Nd2MnO4 (Fmmm)

Nd2MnO4 was built from Nd2NiO4 (I4/mmm) by replacing Ni by Co, then replacing Co by Mn.

How was it computed?
We optimised the atoms and lattice with plane-wave PBEsol, keeping the symmetry. We then ran the hybrid HSE06 and r2SCAN on the result.

Computing times, on virtual CPUs of a shared Intel Xeon (Granite Rapids) server
Method | k-points | One run
PBEsol | 6×6×6 | 74 s on 12 CPUs
r2SCAN | 6×6×6 | 5.3 min on 2 CPUs
HSE06 | 4×3×4 | 32 min on 6 CPUs
One run is the wall time to compute the 14-atom cell from scratch, at fixed geometry with those k-points, plus any analysis of its bands, orbitals and charges, which differs between methods.

A machine-learned potential finds that this structure, once disturbed, distorts and gains at least 113 meV per atom. The formation energy's elemental references include antiferromagnetic fcc Mn. PBEsol: Without U the 4f levels lie too near the Fermi level. HSE06: An open 4f shell can settle in one of several states, which need not be the lowest. r2SCAN: Without U the 4f levels lie too near the Fermi level. The density of states is a broadened average over interpolated bands, and can be 20% or more from the value at the Fermi level itself. Bulk Nd2MnO4 was computed with one antiparallel order, which can lower its symmetry. At its relaxed geometry under PBEsol, the parallel order ends about 20 meV per magnetic atom higher, and no other order was tried.

Where are the atoms?
data_Nd2MnO4
_symmetry_space_group_name_H-M 'Fmmm'
_symmetry_Int_Tables_number 69
_cell_length_a 5.2
_cell_length_b 5.313
_cell_length_c 12.757
_cell_angle_alpha 90
_cell_angle_beta 90
_cell_angle_gamma 90
loop_
_atom_site_label
_atom_site_fract_x
_atom_site_fract_y
_atom_site_fract_z
O1 0.25 0.25 0
O2 0 0 0.1785
Mn1 0 0 0
Nd1 0 0 0.3574

What does the calculation predict?
Formation energy (eV/atom): PBEsol gives −2.759
Spin moment per atom (μB): PBEsol gives 0.00, HSE06 gives 0.08, r2SCAN gives 0.00
Volume per atom (Å³): PBEsol gives 12.59
Density of states within 0.4 eV of E_F (states/eV per atom): PBEsol gives 1.59, r2SCAN gives 0.47

It has no band gap in PBEsol, and the states at the Fermi level are mainly Nd f.

What is known of its stability?
The machine-learned potential MACE-MPA-0 relaxes the crystal into a higher symmetry, or very nearly so.